Crystal record: Sn2ZrGeS4Se4 (C2)

Sn2ZrGeS4Se4 was built from SnGeS2Se2 (C2; itself made from GeSe2 by substitution) by replacing 50% of the Ge by Si in an ordered pattern, then replacing Si by Zr.

We optimised the atoms and lattice with plane-wave r2SCAN in VASP, keeping the symmetry. We then ran the hybrid HSE06@PBE (GPAW) on the result. For comparison we relaxed it with PBEsol (GPAW).

Computing times, on virtual CPUs of a shared Intel Xeon server
Method | k-points | One run
r2SCAN (VASP) | 4×4×3 | not given
r2SCAN (GPAW) | 4×4×3 | 12 min on 8 CPUs
PBEsol (GPAW) | 4×4×3 | 3.6 min on 2 CPUs
SCAN (VASP) | 4×4×3 | not given
HSE06@PBE (GPAW) | 3×3×2 | 1.8 min on 4 CPUs
One run is the wall time to compute the 12-atom cell from scratch, at fixed geometry with those k-points, plus any analysis of its bands, orbitals and charges, which differs between methods.

The formation energy's elemental references include the S8 molecule.

The crystal is monoclinic (C2). Its primitive cell in extended XYZ format, in Å:
12
Lattice="-4.2426 -5.011 -0.0611 -4.2426 5.011 -0.0611 -0.1219 0 -8.4689" pbc="T T T"
S -2.199 -1.317 -8.376
S -6.224 -1.1 -4.312
S -2.383 -1.1 -4.279
S -6.408 -1.317 -0.215
Zr -4.243 4.921 -0.061
Ge -4.304 0.026 -4.296
Se -4.297 1.288 -6.297
Se -4.191 -3.855 -2.295
Se -4.416 -3.855 -6.296
Se -4.31 1.288 -2.294
Sn -2.294 -2.501 -6.265
Sn -6.313 -2.501 -2.326

Band gap (eV): r2SCAN gives 1.72, HSE06@PBE gives 2.41, PBEsol gives 1.25
Formation energy (eV/atom): r2SCAN gives −0.613, PBEsol gives −0.476
Volume per atom (Å³): r2SCAN gives 30.00, PBEsol gives 28.20
Harmonic-mean electron mass (m_e): r2SCAN gives 0.801, PBEsol gives 0.749

In r2SCAN the gap is direct; the valence edge is mainly Se p and S p; the conduction edge is mainly Zr d and Sn s.

At 0 K, the machine-learned potential PET-OMAD-S finds no imaginary vibration in a supercell of 48 atoms.